Relaxed structures: BaSrAu3

Hydrostatic pressure was applied to BaSrAu3. The atoms and the lattice relaxed at each pressure.

BaSrAu3 (Amm2), relaxed in SOGGA (VASP):
{"group": "Amm2", "cell": {"a": 4.649, "b": 4.117, "c": 28.698}, "sites": [["Au", "2a", 0, 0, 0.3251], ["Au", "2a", 0, 0, 0.5237], ["Au", "2a", 0, 0, 0.6195], ["Au", "2b", 0.5, 0, 0.3819], ["Au", "2b", 0.5, 0, 0.4752], ["Au", "2b", 0.5, 0, 0.6761], ["Ba", "2b", 0.5, 0, 0.0709], ["Ba", "2b", 0.5, 0, 0.7955], ["Sr", "2a", 0, 0, 0.2025], ["Sr", "2a", 0, 0, 0.9296]]}

BaSrAu3 (Amm2), at 2 GPa, relaxed in r2SCAN (VASP):
{"group": "Amm2", "cell": {"a": 4.666, "b": 4.118, "c": 29.051}, "sites": [["Au", "2a", 0, 0, 0.3221], ["Au", "2a", 0, 0, 0.5238], ["Au", "2a", 0, 0, 0.6198], ["Au", "2b", 0.5, 0, 0.382], ["Au", "2b", 0.5, 0, 0.4747], ["Au", "2b", 0.5, 0, 0.6788], ["Ba", "2b", 0.5, 0, 0.0709], ["Ba", "2b", 0.5, 0, 0.7954], ["Sr", "2a", 0, 0, 0.2027], ["Sr", "2a", 0, 0, 0.9297]]}

BaSrAu3 (Amm2), at 2 GPa, relaxed in PBEsol (VASP):
{"group": "Amm2", "cell": {"a": 4.628, "b": 4.042, "c": 28.592}, "sites": [["Au", "2a", 0, 0, 0.3234], ["Au", "2a", 0, 0, 0.5238], ["Au", "2a", 0, 0, 0.62], ["Au", "2b", 0.5, 0, 0.3815], ["Au", "2b", 0.5, 0, 0.4749], ["Au", "2b", 0.5, 0, 0.6777], ["Ba", "2b", 0.5, 0, 0.0714], ["Ba", "2b", 0.5, 0, 0.7946], ["Sr", "2a", 0, 0, 0.2036], ["Sr", "2a", 0, 0, 0.9291]]}

BaSrAu3 (Amm2), at 2 GPa, relaxed in SOGGA (VASP):
{"group": "Amm2", "cell": {"a": 4.626, "b": 4.006, "c": 28.436}, "sites": [["Au", "2a", 0, 0, 0.3244], ["Au", "2a", 0, 0, 0.5237], ["Au", "2a", 0, 0, 0.6199], ["Au", "2b", 0.5, 0, 0.3815], ["Au", "2b", 0.5, 0, 0.4751], ["Au", "2b", 0.5, 0, 0.6767], ["Ba", "2b", 0.5, 0, 0.0715], ["Ba", "2b", 0.5, 0, 0.7944], ["Sr", "2a", 0, 0, 0.2038], ["Sr", "2a", 0, 0, 0.9289]]}

BaSrAu3 (Amm2), at 4 GPa, relaxed in r2SCAN (VASP):
{"group": "Amm2", "cell": {"a": 4.646, "b": 4.028, "c": 28.768}, "sites": [["Au", "2a", 0, 0, 0.3222], ["Au", "2a", 0, 0, 0.5236], ["Au", "2a", 0, 0, 0.62], ["Au", "2b", 0.5, 0, 0.3818], ["Au", "2b", 0.5, 0, 0.4748], ["Au", "2b", 0.5, 0, 0.6788], ["Ba", "2b", 0.5, 0, 0.0715], ["Ba", "2b", 0.5, 0, 0.7946], ["Sr", "2a", 0, 0, 0.2036], ["Sr", "2a", 0, 0, 0.9291]]}

BaSrAu3 (Amm2), at 4 GPa, relaxed in PBEsol (VASP):
{"group": "Amm2", "cell": {"a": 4.614, "b": 3.944, "c": 28.349}, "sites": [["Au", "2a", 0, 0, 0.3222], ["Au", "2a", 0, 0, 0.525], ["Au", "2a", 0, 0, 0.6187], ["Au", "2b", 0.5, 0, 0.3798], ["Au", "2b", 0.5, 0, 0.4763], ["Au", "2b", 0.5, 0, 0.6767], ["Ba", "2a", 0, 0, 0.2062], ["Ba", "2a", 0, 0, 0.9281], ["Sr", "2b", 0.5, 0, 0.0715], ["Sr", "2b", 0.5, 0, 0.7955]]}

BaSrAu3 (Amm2), at 4 GPa, relaxed in SOGGA (VASP):
{"group": "Amm2", "cell": {"a": 4.613, "b": 3.904, "c": 28.219}, "sites": [["Au", "2a", 0, 0, 0.3242], ["Au", "2a", 0, 0, 0.5235], ["Au", "2a", 0, 0, 0.6201], ["Au", "2b", 0.5, 0, 0.3813], ["Au", "2b", 0.5, 0, 0.4752], ["Au", "2b", 0.5, 0, 0.677], ["Ba", "2b", 0.5, 0, 0.072], ["Ba", "2b", 0.5, 0, 0.7936], ["Sr", "2a", 0, 0, 0.2049], ["Sr", "2a", 0, 0, 0.9283]]}

BaSrAu3 (Amm2), at 6 GPa, relaxed in r2SCAN (VASP):
{"group": "Amm2", "cell": {"a": 4.632, "b": 3.942, "c": 28.537}, "sites": [["Au", "2a", 0, 0, 0.3224], ["Au", "2a", 0, 0, 0.5235], ["Au", "2a", 0, 0, 0.6202], ["Au", "2b", 0.5, 0, 0.3816], ["Au", "2b", 0.5, 0, 0.4749], ["Au", "2b", 0.5, 0, 0.6788], ["Ba", "2b", 0.5, 0, 0.0719], ["Ba", "2b", 0.5, 0, 0.7939], ["Sr", "2a", 0, 0, 0.2044], ["Sr", "2a", 0, 0, 0.9285]]}

BaSrAu3 (Amm2), at 6 GPa, relaxed in PBEsol (VASP):
{"group": "Amm2", "cell": {"a": 4.608, "b": 3.85, "c": 28.151}, "sites": [["Au", "2a", 0, 0, 0.3234], ["Au", "2a", 0, 0, 0.5235], ["Au", "2a", 0, 0, 0.6204], ["Au", "2b", 0.5, 0, 0.3811], ["Au", "2b", 0.5, 0, 0.4751], ["Au", "2b", 0.5, 0, 0.6779], ["Ba", "2b", 0.5, 0, 0.0723], ["Ba", "2b", 0.5, 0, 0.793], ["Sr", "2a", 0, 0, 0.2054], ["Sr", "2a", 0, 0, 0.928]]}

BaSrAu3 (Amm2), at 6 GPa, relaxed in SOGGA (VASP):
{"group": "Amm2", "cell": {"a": 4.612, "b": 3.803, "c": 28.025}, "sites": [["Au", "2a", 0, 0, 0.3242], ["Au", "2a", 0, 0, 0.5233], ["Au", "2a", 0, 0, 0.6203], ["Au", "2b", 0.5, 0, 0.3811], ["Au", "2b", 0.5, 0, 0.4753], ["Au", "2b", 0.5, 0, 0.6771], ["Ba", "2b", 0.5, 0, 0.0724], ["Ba", "2b", 0.5, 0, 0.7927], ["Sr", "2a", 0, 0, 0.2058], ["Sr", "2a", 0, 0, 0.9278]]}
